Crystal record: Cd4HgTe5 (Cm)

The starting structure is that of CdTe (F-43m), with 1/5 of the Cd replaced by Hg in one ordered arrangement.

VASP relaxed the cell in PBEsol, with PBE PAW potentials (Cd, Te, Hg), a 450 eV cutoff, Gaussian smearing of 0.02 eV. That geometry also served for the hybrid HSE06@PBE (GPAW). A copy was also relaxed with the machine-learned potential MACE-MPA-0+D3(BJ).

Computing times, on virtual CPUs of a shared server
Method | k-points | One run
PBEsol (VASP) | 6×6×6 | not given
SCAN (VASP) | 6×6×6 | not given
HSE06@PBE (GPAW) | 3×3×3 | 9 min on 4 CPUs
MACE-MPA-0+D3(BJ) | n/a | under 1 s on 1 CPU
One run is the wall time to compute the 10-atom cell from scratch, at fixed geometry with those k-points, plus any analysis of its bands, orbitals and charges, which differs between methods.

Spin-orbit coupling is left out of the properties listed below, though the crystal holds Hg and Te.

The crystal is monoclinic (Cm). Its primitive cell in extended XYZ format, in Å:
10
Lattice="0 -4.5999 0 -7.6181 2.2999 0.0034 -2.0733 2.2999 -9.7852" pbc="T T T"
Cd -2.074 -2.3 -9.784
Cd -6.929 0 -3.914
Cd -6.228 2.3 -7.826
Cd -2.767 0 -5.873
Te -3.459 -2.3 -7.337
Te -0.684 -2.3 -1.465
Te -7.617 2.3 -5.379
Te -6.923 0 -9.287
Te -4.158 0 -3.43
Hg -3.46 -2.3 -1.956

Property | Method and value
Band gap (eV) | PBEsol gives 0.33, HSE06@PBE gives 1.10
Formation energy (eV/atom) | PBEsol gives −0.330, MACE-MPA-0+D3(BJ) gives −0.304
Volume per atom (Å³) | PBEsol gives 34.29, MACE-MPA-0+D3(BJ) gives 35.14
Bulk modulus (GPa) | MACE-MPA-0+D3(BJ) gives 39

In PBEsol the gap is direct; the valence edge is mainly Te p; the conduction edge is mainly Cd s and Te s.

The measured band gap is 1.05 eV at 300 K (Kosyachenko et al., 2007; on samples of about this composition whose sites are disordered), while HSE06@PBE gives 1.10 eV.

At 0 K, MACE-MPA-0+D3(BJ) finds no imaginary vibration in a supercell of 40 atoms.